Relaxed structures: GeSnO3

In GeSnO3, every Sn atom was replaced by Si, Zr or Hf. Each began in the structure of GeSnO3, and the atoms and the lattice relaxed within its symmetry.

GeZrO3 (Amm2), held on the lattice of GeSnO3, relaxed in PBE (VASP):
{"group": "Amm2", "cell": {"a": 4.015, "b": 5.832, "c": 5.934}, "sites": [["Ge", "2a", 0, 0, 0.9064], ["O", "2a", 0, 0, 0.5866], ["O", "4e", 0.5, 0.2239, 0.8061], ["Zr", "2b", 0.5, 0, 0.5017]]}
